Relaxed structures: InGa3N4

The amount of Mn in InGa3N4 was varied, by putting it in place of one Ga atom (site 2 of 3) in cells of 32 and 16 atoms. In each cell the atoms and the lattice relaxed.

Mn substituting for Ga (site 2 of 3) in InGa3N4 (P3m1), 8.33% Mn, spin-polarized, relaxed in PBEsol (VASP):
{"group": "P3m1", "cell": {"a": 6.539, "c": 10.69}, "sites": [["Ga", "1a", 0, 0, 0.7604], ["Ga", "1b", "1/3", "2/3", 0.9996], ["Ga", "3d", 0.0001, 0.5001, 0.7606], ["Ga", "3d", 0.0002, 0.5001, 0.239], ["Ga", "3d", 0.3342, 0.1671, 0.0003], ["In", "1b", "1/3", "2/3", 0.4991], ["In", "3d", 0.3337, 0.1669, 0.4985], ["Mn", "1a", 0, 0, 0.2403], ["N", "1a", 0, 0, 0.0585], ["N", "1a", 0, 0, 0.5805], ["N", "1b", "1/3", "2/3", 0.2962], ["N", "1b", "1/3", "2/3", 0.8176], ["N", "3d", 0.0002, 0.5001, 0.0569], ["N", "3d", 0.3331, 0.1666, 0.818], ["N", "3d", 0.3349, 0.1674, 0.295], ["N", "3d", 0.5, 0, 0.5809]]}

Mn substituting for Ga (site 2 of 3) in InGa3N4 (P3m1), 16.7% Mn, spin-polarized, relaxed in PBEsol (VASP) (doubtful):
16
Lattice="1.6323 -2.8272 0 -3.2646 0 0 0 0 -21.3655" pbc="T T T"
N -1.632 -0.942 -19.433
Ga 0 -1.885 -18.824
N 0 -1.885 -16.9
In -1.632 -0.942 -16.023
N -1.632 -0.942 -13.849
Ga 0 -1.885 -13.239
N 0 -1.885 -11.287
Ga -1.632 -0.942 -10.675
N -1.632 -0.942 -8.724
Ga 0 -1.885 -8.114
N 0 -1.885 -6.188
In -1.632 -0.942 -5.306
N -1.632 -0.942 -3.115
Mn 0 -1.885 -2.579
N 0 -1.885 -0.624
Ga -1.632 -0.942 -0.021

Mn substituting for Ga (site 2 of 3) in InGa3N4 (P3m1), 16.7% Mn, spin-polarized, relaxed in r2SCAN (VASP):
16
Lattice="1.6403 -2.8411 0 -3.2806 0 0 0 0 -21.4761" pbc="T T T"
Ga -1.64 -0.947 -21.457
N -1.64 -0.947 -19.496
Ga 0 -1.894 -18.893
N 0 -1.894 -16.962
In -1.64 -0.947 -16.097
N -1.64 -0.947 -13.914
Ga 0 -1.894 -13.304
N 0 -1.894 -11.35
Ga -1.64 -0.947 -10.741
N -1.64 -0.947 -8.789
Ga 0 -1.894 -8.183
N 0 -1.894 -6.252
In -1.64 -0.947 -5.379
N -1.64 -0.947 -3.195
Mn 0 -1.894 -2.582
N 0 -1.894 -0.582
